Relaxed structures: KNi2Se2

One point defect at a time was put into KNi2Se2: K vacancy; Ni vacancy. The perfect cell has 25 atoms. Its lattice was held, and the atoms relaxed.

A neutral K vacancy in KNi2Se2 (I4/mmm), 25-atom cell, relaxed in PBE (VASP):
{"group": "I4/m", "cell": {"a": 8.86, "c": 13.105}, "sites": [["K", "8h", 0.1132, 0.6942, 0.5], ["Ni", "4d", 0, 0.5, 0.25], ["Ni", "16i", 0.0995, 0.1992, 0.251], ["Se", "4e", 0, 0, 0.3537], ["Se", "16i", 0.0998, 0.7004, 0.1506]]}

A neutral Ni vacancy in KNi2Se2 (I4/mmm), 25-atom cell, relaxed in PBE (VASP):
{"group": "I-4", "cell": {"a": 8.86, "c": 13.105}, "sites": [["K", "2b", 0, 0, 0.5], ["K", "8g", 0.1008, 0.6975, 0.9984], ["Ni", "2c", 0, 0.5, 0.25], ["Ni", "8g", 0.0989, 0.1973, 0.2536], ["Ni", "8g", 0.0992, 0.204, 0.751], ["Se", "4e", 0, 0, 0.1512], ["Se", "8g", 0.1006, 0.7016, 0.648], ["Se", "8g", 0.1041, 0.6988, 0.3484]]}
